Relaxed structures: SnZrTe4

Biaxial strain was applied to a sheet of SnZrTe4 in its plane. Positive strain is tensile. Only the atoms relaxed in the strained cells.

A sheet of SnZrTe4, +3% biaxial strain in its plane, relaxed in PBE (GPAW):
6
Lattice="7.4647 0 0 0 4.1056 0 0 0 16.6026" pbc="T T F"
Te 5.075 0 6.588
Te 1.17 2.053 6.566
Zr 0 0 8.301
Sn 3.732 2.053 8.301
Te 2.39 0 10.014
Te 6.295 2.053 10.037
